Relaxed structures: Ba2FeNbO6

In Ba2FeNbO6, every Ba atom was replaced by Ca, Sn or Pb. Each began in the structure of Ba2FeNbO6, and the atoms and the lattice relaxed within its symmetry.

Sn2FeNbO6 (P4/mmm), spin-polarized, unstable to distortion according to a learned potential, relaxed in PBEsol (VASP):
{"group": "P4/mmm", "cell": {"a": 3.931, "c": 7.794}, "sites": [["Fe", "1b", 0, 0, 0.5], ["Nb", "1a", 0, 0, 0], ["O", "2e", 0, 0.5, 0.5], ["O", "2f", 0, 0.5, 0], ["O", "2g", 0, 0, 0.254], ["Sn", "2h", 0.5, 0.5, 0.2872]]}
